Monoclinic Sr2Ni4GaGe from first principles

Sr2Ni4GaGe was derived from SrNi2Ge (Pmmn) by making a 2 + 2 superlattice of Ge and Ga (100) planes (on the ordered crystal's own axes).

Method
r2SCAN: meta-GGA DFT (VASP), gave the structure
PBEsol: plane-wave DFT (VASP), relaxed for itself
PET-OMat-S: machine-learned potential, relaxed for itself

Computing times, on virtual CPUs of a shared Intel Xeon server
Method | k-points | One run
r2SCAN (VASP) | 6×5×4 | not given
r2SCAN (GPAW) | 6×5×4 | 15 min on 8 CPUs
PBEsol (VASP) | 6×5×4 | not given
PET-OMat-S | n/a | under 1 s on 1 CPU
One run is the wall time to compute the 16-atom cell from scratch, at fixed geometry with those k-points, plus any analysis of its bands, orbitals and charges, which differs between methods.

The properties listed below are for a state with no moment on Ni. The density of states is a broadened average over interpolated bands, and can be 20% or more from the value at the Fermi level itself. A review of the runs doubts the density of states, as the average over energy may be far from the value at the Fermi level itself, and can even change the other way.

Structure
The crystal is monoclinic (P21/m). Its primitive cell in POSCAR format:
Sr2Ni4GaGe
1.0
0 -5.6844 -0.0016
-6.5957 0 0
0 -0.0023 -8.174
Ni Ga Ge Sr
8 2 2 4
Direct
0.403 0.686 0.7509
0.3966 0.6863 0.2486
0.6034 0.8137 0.0014
0.597 0.814 0.4991
0.403 0.314 0.7509
0.3966 0.3137 0.2486
0.6034 0.1863 0.0014
0.597 0.186 0.4991
0.6241 0 0.7503
0.3759 0.5 0.4997
0.6142 0 0.2501
0.3858 0.5 0.9999
0.8784 0.5 0.7507
0.8752 0.5 0.2496
0.1248 0 0.0004
0.1216 0 0.4993

Properties
Property | r2SCAN | PBEsol | PET-OMat-S
Formation energy (eV/atom) | −0.395 | −0.395 | −0.369
Volume per atom (Å³) | 19.15 | 18.76 | 19.49
Bulk modulus (GPa) | n/a | n/a | 57
Density of states within 0.4 eV of E_F (states/eV per atom) | 0.45 | 0.49 | n/a

It has no band gap in r2SCAN, and the states at the Fermi level are mainly Ni d.

Stability
At 0 K, PET-OMat-S finds no imaginary vibration in a supercell of 64 atoms.